ZnGeTi2O6 (R3)

This crystal was derived from MgGeSn2O6 (R3; itself made from MgTiO3 by substitution) by replacing Sn by Ti, then replacing Mg by Zn.

How was it computed?
The geometry is from PBE (our DFT code, 420 eV cutoff) under symmetry constraints. Single-point runs followed with the hybrid r2SCANh (VASP) and local-orbital PBEsol+U (SIESTA; U = 2.5 eV on Ti 3d).

Computing times, on virtual CPUs of a shared Intel Xeon (Granite Rapids) server
Method | k-points | One run
PBE (our DFT code) | 6×6×6 | 66 s on 1 CPU
PBEsol+U (SIESTA) | 6×6×6 | not given
r2SCAN (our DFT code) | 6×6×6 | 47 s on 1 CPU
r2SCANh (VASP) | 3×3×3 | not given
One run is the wall time to compute the 10-atom cell from scratch, at fixed geometry with those k-points, plus any analysis of its bands, orbitals and charges, which differs between methods.

The r2SCANh k-mesh misses a band edge, which was reached by a step of 0.13 eV along the PBE bands. In PBEsol+U, the conduction edge lies off the points of symmetry and was only roughly located, which at times puts the electron mass 10% or more off.

Where are the atoms?
The crystal is trigonal (R3). Its primitive cell in extended XYZ format, in Å:
10
Lattice="2.5969 -1.4993 -4.8679 -2.5969 -1.4993 -4.8679 0 2.9987 -4.8679" pbc="T T T"
O 0.95 -1.767 -6.18
O 1.055 1.706 -6.18
O -2.005 0.061 -6.18
O -0.886 1.618 -8.405
O 1.844 -0.041 -8.405
O -0.958 -1.576 -8.405
Zn 0 0 -9.304
Ge 0 0 -5.315
Ti 0 0 -2.18
Ti 0 0 -12.464

What is known of its stability?
At 0 K, PBE finds no imaginary vibration at the zone centre.

What does the calculation predict?
Property | Method and value
Band gap (eV) | PBE gives 1.58, r2SCANh gives 2.42, PBEsol+U gives 1.75
Formation energy (eV/atom) | PBE gives −2.244
Volume per atom (Å³) | PBE gives 11.37
Bulk modulus (GPa) | PBE gives 133
Harmonic-mean electron mass (m_e) | PBEsol+U gives 1.762

In PBE the gap is indirect; the valence edge is mainly O p and Ge s; the conduction edge is mainly Ti d. The machine-learned potential SevenNet-l3i5 has no result, as it relaxes the crystal to another structure.